Relaxed structures: Ru2Co5

Films of Ru2Co5 were cut with (0001) or (10-11) faces. Each has the bulk's composition, and bare surfaces. Indices refer to the conventional cell of the ordered crystal (R-3m). On the cubic axes of the simpler crystal in which Co and Ru aren't told apart, (0001) is of the type {111} and (10-11) is of the type {955}. The in-plane lattice was held at the bulk's, and all atoms relaxed.

The (0001) surface of Ru2Co5 (R-3m), 14.2 Å film, spin-polarized, relaxed in r2SCAN:
7
Lattice="2.5844 0 0 -1.2922 2.2381 0 0 0 24.9978" pbc="T T F"
Ru 1.292 0.746 6.437
Co 0 1.492 8.492
Co 0 0 10.513
Co 1.292 0.746 12.499
Co 0 1.492 14.485
Co 0 0 16.506
Ru 1.292 0.746 18.561

The (0001) surface of Ru2Co5 (R-3m), 14.2 Å film, spin-polarized, relaxed in PBEsol:
7
Lattice="2.5548 0 0 -1.2774 2.2125 0 0 0 24.9978" pbc="T T F"
Ru 1.277 0.738 6.568
Co 0 1.475 8.588
Co 0 0 10.551
Co 1.277 0.738 12.499
Co 0 1.475 14.447
Co 0 0 16.409
Ru 1.277 0.738 18.43

The (10-11) surface of Ru2Co5 (R-3m), 11.0 Å film, spin-polarized, relaxed in r2SCAN:
35
Lattice="2.5844 0 0 -1.2922 14.4272 0 0 0 23.7158" pbc="T T F"
Co 0 4.064 6.655
Ru 1.292 6.244 6.968
Co 1.292 12.691 7.139
Ru 0 8.453 7.629
Co 1.292 0.202 7.72
Co 0 2.221 8.183
Co 1.292 10.676 8.433
Co 1.292 4.246 8.684
Ru 0 6.46 9.146
Co 0 12.656 9.161
Co 0 0.258 9.758
Ru 1.292 8.577 9.914
Co 1.292 2.299 10.283
Co 0 10.723 10.655
Co 0 4.326 10.865
Co 1.292 12.729 11.304
Ru 1.292 6.479 11.51
Co 1.292 0.35 11.858
Ru 0 8.649 12.206
Co 0 2.398 12.412
Co 1.292 10.801 12.851
Co 1.292 4.404 13.061
Co 0 12.828 13.433
Ru 0 6.55 13.802
Co 0 0.442 13.957
Co 1.292 2.471 14.555
Ru 1.292 8.668 14.57
Co 0 10.881 15.032
Co 0 4.451 15.282
Co 1.292 12.907 15.533
Co 1.292 0.498 15.996
Ru 1.292 6.674 16.087
Co 0 2.436 16.577
Ru 0 8.883 16.747
Co 1.292 11.063 17.061

The (10-11) surface of Ru2Co5 (R-3m), 11.0 Å film, spin-polarized, relaxed in PBEsol:
35
Lattice="2.5548 0 0 -1.2774 14.2059 0 0 0 23.7158" pbc="T T F"
Co 0 3.957 6.712
Ru 1.277 6.092 7.002
Co 1.277 12.423 7.184
Co 1.277 0.164 7.742
Ru 0 8.329 7.658
Co 0 2.152 8.201
Co 1.277 10.486 8.482
Co 1.277 4.154 8.719
Ru 0 6.317 9.187
Co 0 12.451 9.186
Co 0 0.247 9.779
Ru 1.277 8.45 9.917
Co 1.277 2.263 10.29
Co 0 10.562 10.669
Co 0 4.252 10.889
Co 1.277 12.539 11.322
Ru 1.277 6.367 11.5
Co 1.277 0.345 11.858
Ru 0 8.529 12.215
Co 0 2.356 12.394
Co 1.277 10.643 12.827
Co 1.277 4.333 13.047
Co 0 12.632 13.425
Ru 0 6.445 13.799
Co 0 0.442 13.936
Co 1.277 2.444 14.53
Ru 1.277 8.578 14.528
Co 0 10.741 14.996
Co 0 4.409 15.234
Co 1.277 12.743 15.515
Co 1.277 0.525 15.974
Ru 1.277 6.566 16.058
Co 0 2.472 16.531
Ru 0 8.803 16.714
Co 1.277 10.938 17.004
